Relaxed structures: Sb4Se3Te3

Biaxial strain was applied to Sb4Se3Te3 in the (001) plane. Positive strain is tensile. Indices refer to the conventional cell of the ordered crystal (P-1). The atoms and the rest of the lattice relaxed, so that the only stress is the imposed one.

Sb4Se3Te3 (started in P-1), relaxed in PBE+D3(BJ) (VASP) (doubtful: it relaxed to a cell whose proportions differ from the given one's by over 8%):
{"group": "P2/m", "cell": {"a": 7.115, "b": 4.149, "c": 10.023, "beta": 102.03}, "sites": [["Sb", "2m", 0.3966, 0, 0.188], ["Sb", "2n", 0.106, 0.5, 0.7956], ["Se", "1e", 0.5, 0.5, 0], ["Se", "2n", 0.2763, 0.5, 0.343], ["Te", "1a", 0, 0, 0], ["Te", "2m", 0.2205, 0, 0.6135]]}

Sb4Se3Te3 (P-1), -1% biaxial strain in the (001) plane, relaxed in r2SCAN+D3(BJ) (VASP):
{"group": "P-1", "cell": {"a": 4.114, "b": 7.053, "c": 10.399, "alpha": 101.08, "beta": 90.01, "gamma": 90.04}, "sites": [["Sb", "2i", 0, 0.606, 0.8179], ["Sb", "2i", 0.5, 0.1073, 0.7995], ["Se", "1e", 0.5, 0.5, 0], ["Se", "2i", 0.4999, 0.7304, 0.6692], ["Te", "1a", 0, 0, 0], ["Te", "2i", 0.0001, 0.7741, 0.375]]}

Sb4Se3Te3 (P-1), -1% biaxial strain in the (001) plane, relaxed in PBE+D3(BJ) (VASP) (doubtful: it relaxed to a cell whose proportions differ from the given one's by over 8%):
{"group": "P-1", "cell": {"a": 4.108, "b": 7.04, "c": 10.115, "alpha": 101.66, "beta": 90.01, "gamma": 90.05}, "sites": [["Sb", "2i", 0.0001, 0.6032, 0.8126], ["Sb", "2i", 0.4999, 0.8929, 0.2045], ["Se", "1e", 0.5, 0.5, 0], ["Se", "2i", 0.5, 0.2755, 0.3424], ["Te", "1a", 0, 0, 0], ["Te", "2i", 0, 0.2214, 0.6131]]}

Sb4Se3Te3 (P-1), +1% biaxial strain in the (001) plane, relaxed in r2SCAN+D3(BJ) (VASP):
{"group": "P-1", "cell": {"a": 4.197, "b": 7.196, "c": 10.213, "alpha": 101.73, "beta": 90.01, "gamma": 90.04}, "sites": [["Sb", "2i", 0.0001, 0.6063, 0.8168], ["Sb", "2i", 0.5, 0.8949, 0.2006], ["Se", "1e", 0.5, 0.5, 0], ["Se", "2i", 0.5, 0.7289, 0.668], ["Te", "1a", 0, 0, 0], ["Te", "2i", 0, 0.2241, 0.6254]]}

Sb4Se3Te3 (P-1), +1% biaxial strain in the (001) plane, relaxed in PBE+D3(BJ) (VASP) (doubtful: it relaxed to a cell whose proportions differ from the given one's by over 8%):
{"group": "P-1", "cell": {"a": 4.191, "b": 7.183, "c": 9.93, "alpha": 102.32, "beta": 90.01, "gamma": 90.05}, "sites": [["Sb", "2i", 0, 0.6037, 0.8113], ["Sb", "2i", 0.5, 0.8947, 0.2044], ["Se", "1e", 0.5, 0.5, 0], ["Se", "2i", 0.5, 0.7232, 0.6563], ["Te", "1a", 0, 0, 0], ["Te", "2i", 0, 0.2198, 0.6137]]}

Sb4Se3Te3 (P-1), +2% biaxial strain in the (001) plane, relaxed in r2SCAN+D3(BJ) (VASP):
{"group": "P-1", "cell": {"a": 4.239, "b": 7.267, "c": 10.114, "alpha": 102.11, "beta": 90.01, "gamma": 90.04}, "sites": [["Sb", "2i", 0.0001, 0.6061, 0.8161], ["Sb", "2i", 0.5, 0.8963, 0.2009], ["Se", "1e", 0.5, 0.5, 0], ["Se", "2i", 0.5, 0.7277, 0.6671], ["Te", "1a", 0, 0, 0], ["Te", "2i", 0, 0.2228, 0.6251]]}

Sb4Se3Te3 (P-1), +2% biaxial strain in the (001) plane, relaxed in PBE+D3(BJ) (VASP) (doubtful: it relaxed to a cell whose proportions differ from the given one's by over 8%):
{"group": "P-1", "cell": {"a": 4.232, "b": 7.254, "c": 9.836, "alpha": 102.65, "beta": 90.01, "gamma": 90.05}, "sites": [["Sb", "2i", 0, 0.6039, 0.8106], ["Sb", "2i", 0.5, 0.8955, 0.2044], ["Se", "1e", 0.5, 0.5, 0], ["Se", "2i", 0.5, 0.7226, 0.6556], ["Te", "1a", 0, 0, 0], ["Te", "2i", 0, 0.2191, 0.6138]]}

Sb4Se3Te3 (P-1), +2% biaxial strain in the (001) plane, other dimensions held, relaxed in r2SCAN+D3(BJ) (VASP):
{"group": "P-1", "cell": {"a": 4.239, "b": 7.267, "c": 10.322, "alpha": 101.6, "beta": 90.01, "gamma": 90.04}, "sites": [["Sb", "2i", 0.0001, 0.608, 0.819], ["Sb", "2i", 0.4999, 0.8944, 0.198], ["Se", "1e", 0.5, 0.5, 0], ["Se", "2i", 0.5, 0.2681, 0.327], ["Te", "1a", 0, 0, 0], ["Te", "2i", 0.0001, 0.226, 0.6314]]}

Sb4Se3Te3 (P-1), +2% biaxial strain in the (001) plane, other dimensions held, relaxed in PBE+D3(BJ) (VASP) (doubtful: it relaxed to a cell whose proportions differ from the given one's by over 8%):
{"group": "P-1", "cell": {"a": 4.232, "b": 7.254, "c": 10.03, "alpha": 77.79, "beta": 89.99, "gamma": 89.95}, "sites": [["Sb", "2i", 0.0002, 0.3949, 0.8131], ["Sb", "2i", 0.4998, 0.1055, 0.2023], ["Se", "1e", 0.5, 0.5, 0], ["Se", "2i", 0.4998, 0.7261, 0.3391], ["Te", "1a", 0, 0, 0], ["Te", "2i", 0.0003, 0.779, 0.6187]]}
